Relaxed structures: SrCaTi2O6

One point defect at a time was put into SrCaTi2O6: O vacancy (site 2 of 2); Ti vacancy. The perfect cell has 40 atoms. Its lattice was held, and the atoms relaxed.

SrCaTi2O6 (I-42m), relaxed in r2SCAN (VASP):
{"group": "I-42m", "cell": {"a": 5.443, "c": 7.842}, "sites": [["Ca", "2b", 0, 0, 0.5], ["O", "4c", 0, 0.5, 0], ["O", "8i", 0.2055, 0.2055, 0.7406], ["Sr", "2a", 0, 0, 0], ["Ti", "4d", 0, 0.5, 0.25]]}

A neutral O vacancy (site 2 of 2) in SrCaTi2O6 (I-42m), 40-atom cell, spin-polarized, relaxed in r2SCAN (VASP):
{"group": "F222", "cell": {"a": 10.885, "b": 10.885, "c": 15.683}, "sites": [["Ca", "8e", 0.2468, 0, 0], ["Ca", "8j", 0.0087, 0.25, 0.25], ["O", "4a", 0, 0, 0], ["O", "4b", 0, 0, 0.5], ["O", "4c", 0.25, 0.25, 0.25], ["O", "8g", 0, 0, 0.2497], ["O", "8h", 0.25, 0.25, 0.501], ["O", "16k", 0.1044, 0.1462, 0.1278], ["O", "16k", 0.1055, 0.1487, 0.636], ["O", "16k", 0.1459, 0.1039, 0.38], ["O", "16k", 0.1477, 0.1048, 0.8756], ["Sr", "8f", 0, 0.2483, 0.5], ["Sr", "8i", 0.25, 0.0031, 0.25], ["Ti", "8g", 0, 0, 0.1257], ["Ti", "8g", 0, 0, 0.3736], ["Ti", "8h", 0.25, 0.25, 0.1258], ["Ti", "8h", 0.25, 0.25, 0.6197]]}

A neutral O vacancy (site 2 of 2) in SrCaTi2O6 (I-42m), 40-atom cell, spin-polarized, relaxed in PBE (Quantum ESPRESSO) (doubtful):
{"group": "F222", "cell": {"a": 10.953, "b": 10.953, "c": 15.772}, "sites": [["Ca", "8e", 0.2459, 0, 0], ["Ca", "8j", 0.0098, 0.25, 0.25], ["O", "4a", 0, 0, 0], ["O", "4b", 0, 0, 0.5], ["O", "4c", 0.25, 0.25, 0.25], ["O", "8g", 0, 0, 0.2495], ["O", "8h", 0.25, 0.25, 0.5011], ["O", "16k", 0.1038, 0.147, 0.1277], ["O", "16k", 0.1055, 0.1501, 0.6373], ["O", "16k", 0.1464, 0.1033, 0.3799], ["O", "16k", 0.1488, 0.1042, 0.8754], ["Sr", "8f", 0, 0.2479, 0.5], ["Sr", "8i", 0.25, 0.0034, 0.25], ["Ti", "8g", 0, 0, 0.1258], ["Ti", "8g", 0, 0, 0.3733], ["Ti", "8h", 0.25, 0.25, 0.1263], ["Ti", "8h", 0.25, 0.25, 0.6178]]}

A neutral Ti vacancy in SrCaTi2O6 (I-42m), 40-atom cell, spin-polarized, relaxed in r2SCAN (VASP):
{"group": "I-4", "cell": {"a": 7.697, "c": 15.683}, "sites": [["Ca", "8g", 0.2274, 0.2631, 0.6313], ["O", "4e", 0, 0, 0.1246], ["O", "4e", 0, 0, 0.3759], ["O", "4f", 0, 0.5, 0.1276], ["O", "4f", 0, 0.5, 0.6157], ["O", "8g", 0.034, 0.7597, 0.7533], ["O", "8g", 0.0391, 0.7495, 0.255], ["O", "8g", 0.0474, 0.2489, 0.5024], ["O", "8g", 0.0478, 0.2484, 0.0084], ["Sr", "8g", 0.2404, 0.2562, 0.8717], ["Ti", "2a", 0, 0, 0], ["Ti", "2b", 0, 0, 0.5], ["Ti", "2c", 0, 0.5, 0.25], ["Ti", "4e", 0, 0, 0.2495], ["Ti", "4f", 0, 0.5, 0.0034]]}

A neutral Ti vacancy in SrCaTi2O6 (I-42m), 40-atom cell, spin-polarized, relaxed in PBE (Quantum ESPRESSO):
{"group": "I-4", "cell": {"a": 7.745, "c": 15.772}, "sites": [["Ca", "8g", 0.2291, 0.2606, 0.6295], ["O", "4e", 0, 0, 0.1241], ["O", "4e", 0, 0, 0.3757], ["O", "4f", 0, 0.5, 0.1278], ["O", "4f", 0, 0.5, 0.6148], ["O", "8g", 0.0422, 0.7621, 0.7563], ["O", "8g", 0.0457, 0.7492, 0.2555], ["O", "8g", 0.0485, 0.2486, 0.5013], ["O", "8g", 0.049, 0.2482, 0.0085], ["Sr", "8g", 0.2383, 0.2583, 0.8708], ["Ti", "2a", 0, 0, 0], ["Ti", "2b", 0, 0, 0.5], ["Ti", "2c", 0, 0.5, 0.25], ["Ti", "4e", 0, 0, 0.2493], ["Ti", "4f", 0, 0.5, 0.0033]]}
